Relaxed structures: Cs4H3Br

In Cs4H3Br, a fraction x of the Cs atoms was replaced by K. Every composition used one cell of 8 atoms with 4 of these sites, and the atoms and the lattice relaxed.

Cs4H3Br (Pmmm), relaxed in vdW-DF3-opt2 (Quantum ESPRESSO):
{"group": "Pmmm", "cell": {"a": 4.592, "b": 6.753, "c": 9.381}, "sites": [["Br", "1g", 0, 0.5, 0.5], ["Cs", "1a", 0, 0, 0], ["Cs", "1c", 0, 0, 0.5], ["Cs", "2t", 0.5, 0.5, 0.2178], ["H", "1e", 0, 0.5, 0], ["H", "2s", 0.5, 0, 0.2389]]}

Cs4H3Br (Pmmm), relaxed in r2SCAN+D4 (our DFT code):
{"group": "Pmmm", "cell": {"a": 4.637, "b": 6.833, "c": 9.497}, "sites": [["Br", "1g", 0, 0.5, 0.5], ["Cs", "1a", 0, 0, 0], ["Cs", "1c", 0, 0, 0.5], ["Cs", "2t", 0.5, 0.5, 0.2176], ["H", "1e", 0, 0.5, 0], ["H", "2s", 0.5, 0, 0.238]]}

Cs3KH3Br (Pmmm), unstable to distortion according to a learned potential, relaxed in PBEsol (VASP):
{"group": "Pmmm", "cell": {"a": 4.444, "b": 6.709, "c": 9.308}, "sites": [["Br", "1g", 0, 0.5, 0.5], ["Cs", "1c", 0, 0, 0.5], ["Cs", "2t", 0.5, 0.5, 0.2119], ["H", "1e", 0, 0.5, 0], ["H", "2s", 0.5, 0, 0.215], ["K", "1a", 0, 0, 0]]}

Cs2K2H3Br (Pmmm), unstable to distortion according to a learned potential, relaxed in PBEsol (VASP):
{"group": "Pmmm", "cell": {"a": 4.467, "b": 6.277, "c": 9.197}, "sites": [["Br", "1g", 0, 0.5, 0.5], ["Cs", "2t", 0.5, 0.5, 0.2142], ["H", "1e", 0, 0.5, 0], ["H", "2s", 0.5, 0, 0.2281], ["K", "1a", 0, 0, 0], ["K", "1c", 0, 0, 0.5]]}

Cs2K2H3Br (Pmmm), unstable to distortion according to a learned potential, relaxed in LDA (our DFT code):
{"group": "Pmmm", "cell": {"a": 4.362, "b": 6.137, "c": 8.979}, "sites": [["Br", "1g", 0, 0.5, 0.5], ["Cs", "2t", 0.5, 0.5, 0.2124], ["H", "1e", 0, 0.5, 0], ["H", "2s", 0.5, 0, 0.2288], ["K", "1a", 0, 0, 0], ["K", "1c", 0, 0, 0.5]]}

Cs2K2H3Br (Pmmm), unstable to distortion according to a learned potential, relaxed in vdW-DF3-opt2 (Quantum ESPRESSO):
{"group": "Pmmm", "cell": {"a": 4.457, "b": 6.281, "c": 9.194}, "sites": [["Br", "1g", 0, 0.5, 0.5], ["Cs", "2t", 0.5, 0.5, 0.2136], ["H", "1e", 0, 0.5, 0], ["H", "2s", 0.5, 0, 0.2299], ["K", "1a", 0, 0, 0], ["K", "1c", 0, 0, 0.5]]}

Cs2K2H3Br (Pmmm), unstable to distortion according to a learned potential, relaxed in r2SCAN+D4 (our DFT code):
{"group": "Pmmm", "cell": {"a": 4.505, "b": 6.331, "c": 9.31}, "sites": [["Br", "1g", 0, 0.5, 0.5], ["Cs", "2t", 0.5, 0.5, 0.2133], ["H", "1e", 0, 0.5, 0], ["H", "2s", 0.5, 0, 0.2283], ["K", "1a", 0, 0, 0], ["K", "1c", 0, 0, 0.5]]}

CsK3H3Br (Pmmm), relaxed in PBEsol (VASP):
{"group": "Pmmm", "cell": {"a": 4.24, "b": 6.242, "c": 8.605}, "sites": [["Br", "1g", 0, 0.5, 0.5], ["Cs", "1a", 0, 0, 0], ["H", "1e", 0, 0.5, 0], ["H", "2s", 0.5, 0, 0.261], ["K", "1c", 0, 0, 0.5], ["K", "2t", 0.5, 0.5, 0.2266]]}

K4H3Br (Pmmm), unstable to distortion according to a learned potential, relaxed in PBEsol (VASP):
{"group": "Pmmm", "cell": {"a": 4.127, "b": 6.106, "c": 8.415}, "sites": [["Br", "1g", 0, 0.5, 0.5], ["H", "1e", 0, 0.5, 0], ["H", "2s", 0.5, 0, 0.2355], ["K", "1a", 0, 0, 0], ["K", "1c", 0, 0, 0.5], ["K", "2t", 0.5, 0.5, 0.2164]]}

K4H3Br (Pmmm), unstable to distortion according to a learned potential, relaxed in LDA (our DFT code):
{"group": "Pmmm", "cell": {"a": 4.027, "b": 5.959, "c": 8.207}, "sites": [["Br", "1g", 0, 0.5, 0.5], ["H", "1e", 0, 0.5, 0], ["H", "2s", 0.5, 0, 0.2366], ["K", "1a", 0, 0, 0], ["K", "1c", 0, 0, 0.5], ["K", "2t", 0.5, 0.5, 0.2157]]}

K4H3Br (Pmmm), unstable to distortion according to a learned potential, relaxed in vdW-DF3-opt2 (Quantum ESPRESSO):
{"group": "Pmmm", "cell": {"a": 4.109, "b": 6.08, "c": 8.384}, "sites": [["Br", "1g", 0, 0.5, 0.5], ["H", "1e", 0, 0.5, 0], ["H", "2s", 0.5, 0, 0.2364], ["K", "1a", 0, 0, 0], ["K", "1c", 0, 0, 0.5], ["K", "2t", 0.5, 0.5, 0.2154]]}
